Relaxed structures: GaAlN2

The Al and Ga atoms of GaAlN2 were arranged in different patterns on the sites that they share. All patterns used one cell of 16 atoms with 8 of these sites, and the atoms and the lattice relaxed.

GaAlN2 (Pm), relaxed in LDA (VASP):
{"group": "Pm", "cell": {"a": 5.059, "b": 3.124, "c": 10.818, "beta": 90.0}, "sites": [["Al", "1a", 0.0003, 0, 0.1663], ["Al", "1a", 0.5001, 0, 0.8348], ["Al", "1b", 0.0005, 0.5, 0.9172], ["Al", "1b", 0.9996, 0.5, 0.415], ["Ga", "1a", 0.4977, 0, 0.333], ["Ga", "1a", 0.9989, 0, 0.6681], ["Ga", "1b", 0.4984, 0.5, 0.0816], ["Ga", "1b", 0.4984, 0.5, 0.584], ["N", "1a", 0.1137, 0, 0.3325], ["N", "1a", 0.1253, 0, 0.8379], ["N", "1a", 0.617, 0, 0.6709], ["N", "1a", 0.6271, 0, 0.1657], ["N", "1b", 0.1135, 0.5, 0.0836], ["N", "1b", 0.1169, 0.5, 0.5798], ["N", "1b", 0.6252, 0.5, 0.9128], ["N", "1b", 0.6274, 0.5, 0.4168]]}

GaAlN2 (P3m1), relaxed in LDA (VASP):
{"group": "P3m1", "cell": {"a": 3.124, "c": 5.06}, "sites": [["Al", "1c", "2/3", "1/3", 0.0049], ["Ga", "1b", "1/3", "2/3", 0.5072], ["N", "1b", "1/3", "2/3", 0.8914], ["N", "1c", "2/3", "1/3", 0.3777]]}

GaAlN2 (Pmn21), relaxed in LDA (VASP):
{"group": "Pmn2_1", "cell": {"a": 3.125, "b": 10.814, "c": 5.058}, "sites": [["Al", "2a", 0, 0.5396, 0.5037], ["Al", "2a", 0, 0.7054, 0.005], ["Ga", "2a", 0, 0.0437, 0.5083], ["Ga", "2a", 0, 0.2116, 0.007], ["N", "2a", 0, 0.0426, 0.8885], ["N", "2a", 0, 0.2136, 0.3904], ["N", "2a", 0, 0.5409, 0.8808], ["N", "2a", 0, 0.7032, 0.3784]]}

GaAlN2 (Pmc21), relaxed in LDA (VASP):
{"group": "Pmc2_1", "cell": {"a": 3.124, "b": 10.82, "c": 5.056}, "sites": [["Al", "2a", 0, 0.4183, 0.504], ["Al", "2b", 0.5, 0.3368, 0.0045], ["Ga", "2a", 0, 0.085, 0.0076], ["Ga", "2b", 0.5, 0.1701, 0.5076], ["N", "2a", 0, 0.0836, 0.388], ["N", "2a", 0, 0.4169, 0.8811], ["N", "2b", 0.5, 0.1722, 0.889], ["N", "2b", 0.5, 0.3392, 0.3803]]}
